Relaxed structures: RbKAu2

Hydrostatic pressure was applied to RbKAu2. The atoms and the lattice relaxed at each pressure.

RbKAu2 (Fm-3m), relaxed in PBEsol (VASP):
{"group": "Fm-3m", "cell": {"a": 7.906}, "sites": [["Au", "8c", 0.25, 0.25, 0.25], ["K", "4b", 0, 0, 0.5], ["Rb", "4a", 0, 0, 0]]}

RbKAu2 (Fm-3m), at 1 GPa, relaxed in PBEsol (VASP):
{"group": "Fm-3m", "cell": {"a": 7.774}, "sites": [["Au", "8c", 0.25, 0.25, 0.25], ["K", "4b", 0, 0, 0.5], ["Rb", "4a", 0, 0, 0]]}

RbKAu2 (Fm-3m), at 2 GPa, relaxed in PBEsol (VASP):
{"group": "Fm-3m", "cell": {"a": 7.671}, "sites": [["Au", "8c", 0.25, 0.25, 0.25], ["K", "4b", 0, 0, 0.5], ["Rb", "4a", 0, 0, 0]]}

RbKAu2 (Fm-3m), at 3 GPa, relaxed in PBEsol (VASP):
{"group": "Fm-3m", "cell": {"a": 7.585}, "sites": [["Au", "8c", 0.25, 0.25, 0.25], ["K", "4b", 0, 0, 0.5], ["Rb", "4a", 0, 0, 0]]}

RbKAu2 (Fm-3m), at 4 GPa, relaxed in PBEsol (VASP):
{"group": "Fm-3m", "cell": {"a": 7.511}, "sites": [["Au", "8c", 0.25, 0.25, 0.25], ["K", "4b", 0, 0, 0.5], ["Rb", "4a", 0, 0, 0]]}
